Relaxed structures: BaNiO3

In BaNiO3, one Ni atom in 6 was replaced by Ga, As or Se. All runs used one cell of 30 atoms, in which the atoms and the lattice relaxed.

Ga substituting for Ni in BaNiO3 (P63/mmc), 1 in 6, relaxed in r2SCAN:
{"group": "R-3", "cell": {"a": 9.794, "c": 14.479}, "sites": [["Ba", "18f", 0.0007, 0.3356, 0.42], ["Ga", "3a", 0, 0, 0], ["Ni", "3b", 0, 0, 0.5], ["Ni", "6c", 0, 0, 0.1693], ["Ni", "6c", 0, 0, 0.3352], ["O", "18f", 0.0001, 0.8487, 0.0912], ["O", "18f", 0.0001, 0.146, 0.5821], ["O", "18f", 0.0001, 0.146, 0.2539]]}

Ga substituting for Ni in BaNiO3 (P63/mmc), 1 in 6, relaxed in PBEsol:
{"group": "R-3", "cell": {"a": 9.683, "c": 14.491}, "sites": [["Ba", "18f", 0.0008, 0.3358, 0.4208], ["Ga", "3a", 0, 0, 0], ["Ni", "3b", 0, 0, 0.5], ["Ni", "6c", 0, 0, 0.1695], ["Ni", "6c", 0, 0, 0.3353], ["O", "18f", 0.0001, 0.1475, 0.2539], ["O", "18f", 0.0001, 0.8466, 0.0916], ["O", "18f", 0.0003, 0.1477, 0.582]]}

As substituting for Ni in BaNiO3 (P63/mmc), 1 in 6, spin-polarized, relaxed in r2SCAN:
{"group": "R-3", "cell": {"a": 9.812, "c": 14.462}, "sites": [["As", "3a", 0, 0, 0], ["Ba", "18f", 0.0006, 0.6618, 0.915], ["Ni", "3b", 0, 0, 0.5], ["Ni", "6c", 0, 0, 0.1692], ["Ni", "6c", 0, 0, 0.3346], ["O", "18f", 0.0001, 0.8534, 0.0796], ["O", "18f", 0.0007, 0.8526, 0.7474], ["O", "18f", 0.0007, 0.147, 0.5825]]}

As substituting for Ni in BaNiO3 (P63/mmc), 1 in 6, spin-polarized, relaxed in PBEsol:
{"group": "R-3", "cell": {"a": 9.702, "c": 14.457}, "sites": [["As", "3a", 0, 0, 0], ["Ba", "18f", 0.0004, 0.6611, 0.9143], ["Ni", "3b", 0, 0, 0.5], ["Ni", "6c", 0, 0, 0.169], ["Ni", "6c", 0, 0, 0.3345], ["O", "18f", 0.0002, 0.8514, 0.0802], ["O", "18f", 0.0008, 0.8512, 0.7479], ["O", "18f", 0.0009, 0.1489, 0.5826]]}

Se substituting for Ni in BaNiO3 (P63/mmc), 1 in 6, spin-polarized, relaxed in r2SCAN:
{"group": "P-1", "cell": {"a": 7.416, "b": 7.446, "c": 7.562, "alpha": 82.11, "beta": 81.75, "gamma": 82.55}, "sites": [["Ba", "2i", 0.0762, 0.2621, 0.9159], ["Ba", "2i", 0.2414, 0.081, 0.4237], ["Ba", "2i", 0.4167, 0.5741, 0.2538], ["Ni", "1g", 0, 0.5, 0.5], ["Ni", "2i", 0.1646, 0.6616, 0.6665], ["Ni", "2i", 0.3281, 0.8316, 0.8268], ["O", "2i", 0.0681, 0.4177, 0.2754], ["O", "2i", 0.0856, 0.7298, 0.437], ["O", "2i", 0.0991, 0.891, 0.7481], ["O", "2i", 0.2284, 0.4344, 0.5812], ["O", "2i", 0.2384, 0.5811, 0.8934], ["O", "2i", 0.2717, 0.926, 0.0543], ["O", "2i", 0.3951, 0.7486, 0.6042], ["O", "2i", 0.4354, 0.2171, 0.0902], ["O", "2i", 0.4382, 0.0928, 0.7836], ["Se", "1d", 0.5, 0, 0]]}

Se substituting for Ni in BaNiO3 (P63/mmc), 1 in 6, spin-polarized, relaxed in PBEsol:
{"group": "P-1", "cell": {"a": 7.324, "b": 7.345, "c": 7.63, "alpha": 80.68, "beta": 81.47, "gamma": 82.73}, "sites": [["Ba", "2i", 0.0699, 0.9159, 0.754], ["Ba", "2i", 0.2397, 0.426, 0.5868], ["Ba", "2i", 0.4204, 0.2584, 0.0766], ["Ni", "1c", 0, 0.5, 0], ["Ni", "2i", 0.1619, 0.6642, 0.1665], ["Ni", "2i", 0.3326, 0.8279, 0.3268], ["O", "2i", 0.0683, 0.2711, 0.9192], ["O", "2i", 0.0777, 0.7351, 0.3919], ["O", "2i", 0.0802, 0.4277, 0.2241], ["O", "2i", 0.2343, 0.5889, 0.9388], ["O", "2i", 0.252, 0.8981, 0.1051], ["O", "2i", 0.2798, 0.0644, 0.4085], ["O", "2i", 0.3937, 0.5985, 0.2493], ["O", "2i", 0.4022, 0.0592, 0.7157], ["O", "2i", 0.4237, 0.7673, 0.5536], ["Se", "1f", 0.5, 0, 0.5]]}
